Relaxed structures from a DFT study of Be on In's site in ZnInGaO4 (R3m)

They can include metastable forms and reference structures, such as a clean host or a free molecule. Learned potentials proposed many of the starting structures, and made any amorphous part.

A periodic cell (BeGa9In8O36Zn9, charge +1), relaxed in DD-RSH-CAM:
63
Lattice="-4.966 -8.6013 0 4.966 -8.6013 0 -1.6553 -4.7785 8.5883" pbc="T T T"
Zn -1.698 -8.565 0.024
Zn -0.003 -5.726 0
Zn 0.052 -11.466 0.092
Zn -1.605 -2.851 0.053
O 0.013 -15.223 0.286
O -1.64 -12.421 0.565
O 1.687 -12.439 0.596
O -3.337 -9.552 0.592
O -0.001 -9.526 0.561
O 3.301 -9.5 0.598
O 1.7 -6.682 0.556
O -1.706 -6.632 0.573
O 0.067 -3.835 0.601
Ga 0.004 -15.251 2.11
O -0.018 -17.058 2.472
Ga -1.641 -12.405 2.518
O 0.019 -11.456 2.496
O 3.324 -11.471 2.498
Ga -0.022 -9.532 2.521
Ga 3.329 -9.529 2.533
O -1.688 -8.586 2.508
Ga -1.679 -6.674 2.539
Ga 1.693 -6.682 2.515
O 0.024 -5.762 2.498
Ga 0.037 -3.827 2.529
O -1.551 -14.356 2.571
O 1.549 -14.385 2.611
Ga 1.666 -12.445 2.552
O -3.278 -11.422 2.57
Ga -3.356 -9.502 2.572
O 1.654 -8.592 2.592
O -1.526 -18.19 4.455
O -3.229 -15.248 4.472
O 1.653 -12.477 4.49
O -4.941 -12.446 4.455
O -1.65 -12.42 4.467
O -0.065 -9.543 4.451
O -3.552 -9.437 4.517
O -1.655 -6.653 4.463
Be -0.095 -17.769 5.271
In 1.676 -8.619 5.38
In -0.012 -11.45 5.488
In 3.318 -11.475 5.488
In -3.332 -11.412 5.482
In 0.025 -5.739 5.525
In -1.722 -14.251 5.59
In -1.694 -8.567 5.575
O -0.499 -16.21 5.723
In 1.767 -14.321 5.701
O -4.993 -10.373 6.419
O -0.006 -13.422 6.523
O 1.637 -10.489 6.476
O 0.118 -7.641 6.541
O -1.683 -16.231 6.59
O -3.329 -13.317 6.61
O -1.677 -10.512 6.565
O -1.57 -4.703 6.583
O -2.907 -7.425 6.771
Zn -4.911 -10.414 8.366
Zn 1.608 -10.446 8.427
Zn 0.008 -7.621 8.528
Zn -1.648 -4.815 8.529
Zn 0 -13.371 8.561

A periodic cell (BeGa9In8O36Zn9, charge -1), relaxed in DD-RSH-CAM:
63
Lattice="-4.966 -8.6013 0 4.966 -8.6013 0 -1.6553 -4.7785 8.5883" pbc="T T T"
Zn -0.004 -17.2 0.014
Zn 1.651 -8.599 0.001
Zn 3.306 -5.732 0.002
O -1.64 -12.412 0.546
O -0.003 -9.577 0.546
O -1.645 -6.679 0.53
O -0.004 -3.838 0.53
O 0.01 -15.28 0.562
O 1.646 -12.419 0.59
O -3.302 -9.562 0.557
O 3.306 -9.571 0.562
O 1.635 -6.679 0.551
O -1.687 -14.333 2.444
O -3.324 -11.51 2.444
O -1.625 -8.568 2.443
O 1.638 -8.575 2.444
O 0.003 -17.204 2.472
Ga 0.006 -15.287 2.546
O 1.7 -14.338 2.46
Ga -1.657 -12.428 2.531
Ga 1.667 -12.43 2.549
O 0.002 -11.469 2.509
O 3.336 -11.505 2.459
Ga -3.302 -9.562 2.532
Ga 0.003 -9.552 2.531
Ga 3.31 -9.564 2.545
Ga -1.647 -6.688 2.515
Ga 1.653 -6.688 2.52
O 0 -5.734 2.543
Ga 0.003 -3.83 2.516
O 0.003 -15.07 4.386
O -3.117 -9.668 4.371
O 3.119 -9.671 4.385
O -3.284 -15.307 4.499
O -4.964 -12.4 4.506
O -1.66 -12.433 4.466
O 1.667 -12.431 4.476
O 0.005 -9.548 4.466
O -1.675 -6.703 4.505
In -1.604 -14.373 5.517
In 1.607 -14.376 5.528
In 0.004 -11.47 5.508
In -3.318 -11.406 5.507
In 3.321 -11.405 5.528
In -1.712 -8.624 5.506
In 1.713 -8.626 5.517
In 0 -5.735 5.556
Be -0.001 -17.201 6.393
O -1.417 -16.383 6.579
O -3.3 -13.372 6.571
O -0.001 -13.368 6.606
O -1.649 -10.515 6.577
O 1.646 -10.515 6.607
O -4.963 -10.235 6.586
O -3.548 -7.785 6.587
O 0 -7.658 6.573
O -1.667 -4.77 6.587
Zn -1.654 -10.514 8.539
Zn 0.003 -19.099 8.586
Zn -1.645 -16.253 8.569
Zn 1.644 -16.257 8.586
Zn -3.302 -13.378 8.57
Zn 0.002 -7.654 8.571

A periodic cell (BeGa9In8O36Zn9, net moment 1 μB), relaxed in DD-RSH-CAM:
63
Lattice="-4.966 -8.6013 0 4.966 -8.6013 0 -1.6553 -4.7785 8.5883" pbc="T T T"
Zn -1.662 -14.341 0.027
Zn 1.663 -14.315 0.011
Zn 1.639 -2.872 0.025
O 3.317 -9.567 0.448
O -1.64 -12.413 0.537
O 0.012 -9.576 0.545
O -1.65 -6.681 0.535
O 0.017 -15.289 0.554
O 1.654 -12.414 0.589
O -3.291 -9.556 0.57
O 1.631 -6.699 0.56
O -0.026 -3.843 0.555
Ga 3.338 -9.546 2.345
O -1.687 -14.338 2.445
O -3.327 -11.512 2.442
O -0.01 -17.214 2.471
Ga 0.007 -15.282 2.542
O 1.697 -14.325 2.478
Ga -1.66 -12.43 2.523
Ga 1.666 -12.418 2.55
O 0.002 -11.469 2.522
O 3.323 -11.439 2.482
Ga -3.29 -9.566 2.534
Ga 0.018 -9.558 2.53
O -1.609 -8.577 2.462
O 1.688 -8.617 2.465
Ga -1.646 -6.69 2.521
Ga 1.656 -6.704 2.528
Ga -0.009 -3.823 2.53
O 0.005 -5.736 2.564
O -0.007 -15.111 4.387
O -3.143 -9.666 4.376
O 3.144 -9.647 4.363
O -3.295 -15.341 4.509
O -4.992 -12.391 4.511
O -1.664 -12.434 4.455
O 1.697 -12.4 4.487
O 0.047 -9.537 4.482
O -1.68 -6.71 4.507
In -1.611 -14.372 5.491
In 1.594 -14.396 5.51
In 0 -11.468 5.489
In -3.318 -11.415 5.497
In -1.734 -8.63 5.501
In -0.004 -5.74 5.533
In 3.325 -11.482 5.637
In 1.642 -8.585 5.647
Be 0 -17.197 6.399
O -1.435 -16.415 6.558
O -3.307 -13.38 6.563
O -0.006 -13.366 6.568
O -1.647 -10.518 6.574
O 1.668 -10.508 6.606
O -5.003 -10.234 6.563
O -3.569 -7.802 6.578
O -0.041 -7.646 6.607
O -1.668 -4.805 6.59
Zn -0.021 -13.371 8.534
Zn -1.656 -10.518 8.545
Zn -1.642 -16.254 8.581
Zn -6.585 -13.375 8.578
Zn -3.294 -13.379 8.568
Zn -3.317 -7.678 8.552

A periodic cell (BeGa9In8O36Zn9, charge +2, net moment 1 μB), relaxed in HSE06:
63
Lattice="-4.966 -8.6013 0 4.966 -8.6013 0 -1.6553 -4.7785 8.5883" pbc="T T T"
Zn -1.709 -8.558 0.043
Zn 0.06 -11.459 0.144
Zn -1.634 -2.846 0.071
O 0.014 -15.22 0.279
O -1.633 -12.414 0.534
O 0.005 -9.518 0.532
O 1.697 -6.676 0.546
O 1.687 -12.453 0.595
O -3.349 -9.556 0.577
O 3.304 -9.508 0.58
O -1.708 -6.624 0.58
O 0.032 -3.824 0.568
Ga 0.005 -15.245 2.114
O -0.013 -17.052 2.491
Ga -1.647 -12.407 2.505
O 0.014 -11.452 2.477
O 3.321 -11.451 2.515
O -3.291 -11.441 2.545
Ga -3.357 -9.515 2.548
Ga -0.021 -9.528 2.506
Ga 3.34 -9.518 2.538
O -1.689 -8.59 2.498
Ga -1.685 -6.68 2.537
Ga 1.696 -6.679 2.511
O 0.023 -5.766 2.531
Ga 0.023 -3.827 2.523
O -1.557 -14.354 2.593
Ga 1.665 -12.436 2.553
O 1.66 -8.589 2.616
O 1.542 -14.382 2.669
O -0.072 -9.546 4.44
O -1.488 -18.138 4.487
O -3.212 -15.26 4.518
O -4.957 -12.454 4.464
O -1.659 -12.398 4.465
O 1.649 -12.434 4.488
O -3.53 -9.474 4.504
O -1.682 -6.688 4.487
Be -0.028 -17.858 5.265
In 1.659 -8.627 5.349
In 3.32 -11.471 5.511
In -3.333 -11.429 5.488
In -0.015 -11.432 5.497
In -1.72 -8.596 5.541
In -0.001 -5.745 5.53
In 1.734 -14.29 5.613
In -1.766 -14.174 5.627
O -0.225 -16.29 5.79
O -4.977 -10.399 6.434
O -1.393 -16.124 6.544
O -0.006 -13.416 6.511
O 1.651 -10.453 6.479
O 0.062 -7.659 6.544
O -3.375 -13.307 6.643
O -1.681 -10.502 6.576
O -1.617 -4.74 6.584
O -3.175 -7.493 6.7
Zn -4.903 -10.424 8.369
Zn 1.604 -10.443 8.425
Zn 0.01 -13.365 8.547
Zn 0.006 -7.626 8.53
Zn -1.654 -4.805 8.525
Zn -1.664 -10.507 8.576

A periodic cell (BeGa9In8O36Zn9, charge +2, net moment 1 μB), relaxed in DD-RSH-CAM:
63
Lattice="-4.966 -8.6013 0 4.966 -8.6013 0 -1.6553 -4.7785 8.5883" pbc="T T T"
Zn -1.705 -8.559 0.045
Zn 0.056 -11.458 0.148
Zn 3.324 -11.45 0.102
O 0.013 -15.221 0.292
O -1.637 -12.416 0.55
O 1.681 -12.459 0.606
O -3.345 -9.555 0.583
O 0.006 -9.515 0.552
O 3.304 -9.507 0.589
O 1.696 -6.675 0.554
O -1.711 -6.625 0.59
O 0.033 -3.823 0.58
Ga 0.004 -15.247 2.117
O -0.01 -17.056 2.477
Ga -1.648 -12.405 2.514
O 0.01 -11.451 2.475
O 3.319 -11.453 2.51
Ga -3.354 -9.515 2.55
Ga -0.019 -9.527 2.513
Ga 3.34 -9.516 2.541
O -1.689 -8.59 2.506
Ga -1.685 -6.681 2.541
Ga 1.693 -6.679 2.516
O 0.02 -5.764 2.524
Ga 0.023 -3.827 2.53
O -1.56 -14.354 2.58
Ga 1.659 -12.433 2.555
O -3.292 -11.44 2.551
O 1.664 -8.586 2.612
O 1.541 -14.38 2.66
O -0.058 -9.546 4.44
O -1.487 -18.144 4.48
O -3.214 -15.259 4.514
O -4.959 -12.456 4.463
O -1.658 -12.403 4.468
O 1.65 -12.426 4.483
O -3.524 -9.477 4.505
O -1.69 -6.679 4.488
Be -0.029 -17.859 5.262
In 1.668 -8.621 5.352
In 3.32 -11.469 5.5
In -3.333 -11.435 5.482
In -0.016 -11.431 5.488
In -1.711 -8.6 5.513
In 0.003 -5.743 5.525
In 1.741 -14.268 5.604
In -1.77 -14.184 5.62
O -0.222 -16.29 5.797
O -4.973 -10.413 6.42
O -1.405 -16.137 6.545
O -0.007 -13.422 6.497
O 1.648 -10.456 6.468
O 0.053 -7.654 6.533
O -3.37 -13.311 6.632
O -1.683 -10.497 6.562
O -1.613 -4.739 6.574
O -3.168 -7.48 6.701
Zn -4.909 -10.427 8.367
Zn 1.606 -10.442 8.426
Zn 0.006 -7.627 8.536
Zn -1.652 -4.804 8.528
Zn 0.009 -13.364 8.551
Zn -1.665 -10.504 8.584

A periodic cell (BeGa9In8O36Zn9, charge -1), relaxed in r2SCAN:
63
Lattice="-4.966 -8.6013 0 4.966 -8.6013 0 -1.6553 -4.7785 8.5883" pbc="T T T"
Zn -4.965 -8.602 0.011
Zn 1.655 -8.601 0.003
Zn 3.309 -5.735 0.003
O 0.015 -15.282 0.548
O -1.64 -12.412 0.532
O -3.298 -9.565 0.543
O -0.003 -9.577 0.532
O 3.31 -9.575 0.548
O -1.643 -6.678 0.514
O 1.636 -6.679 0.537
O -0.004 -3.841 0.514
O 1.642 -12.417 0.57
O -1.683 -14.334 2.438
O -3.324 -11.506 2.437
O 3.333 -11.504 2.449
O -1.629 -8.57 2.437
O 1.641 -8.577 2.438
O 0.002 -17.203 2.467
Ga 0.008 -15.289 2.541
O 1.698 -14.336 2.45
Ga -1.657 -12.428 2.527
Ga 1.664 -12.428 2.547
O 0.001 -11.468 2.507
Ga -3.306 -9.559 2.528
Ga 0.003 -9.552 2.528
Ga 3.314 -9.564 2.542
Ga -1.648 -6.687 2.509
Ga 1.654 -6.688 2.515
O 0.001 -5.734 2.542
Ga 0.002 -3.83 2.509
O 0.004 -15.105 4.397
O 3.153 -9.654 4.398
O -3.156 -9.647 4.384
O -3.293 -15.302 4.494
O -4.967 -12.407 4.497
O -1.67 -12.437 4.469
O 1.676 -12.435 4.482
O 0.004 -9.538 4.469
O -1.67 -6.698 4.498
In -1.611 -14.382 5.534
In 1.615 -14.386 5.547
In 0.003 -11.47 5.511
In -3.336 -11.408 5.523
In 3.336 -11.408 5.548
In -1.721 -8.611 5.522
In 1.718 -8.615 5.534
In -0.003 -5.731 5.563
Be -0.003 -17.199 6.4
O -1.416 -16.384 6.581
O -3.296 -13.37 6.59
O -0.001 -13.368 6.627
O -1.651 -10.515 6.59
O 1.646 -10.516 6.626
O -4.963 -10.23 6.592
O -3.553 -7.788 6.592
O -0.001 -7.662 6.589
O -1.672 -4.769 6.611
Zn -1.652 -10.516 8.536
Zn -1.653 -16.249 8.557
Zn -3.3 -13.376 8.567
Zn -4.958 -10.502 8.576
Zn -3.316 -7.659 8.576
Zn 0.002 -7.657 8.566
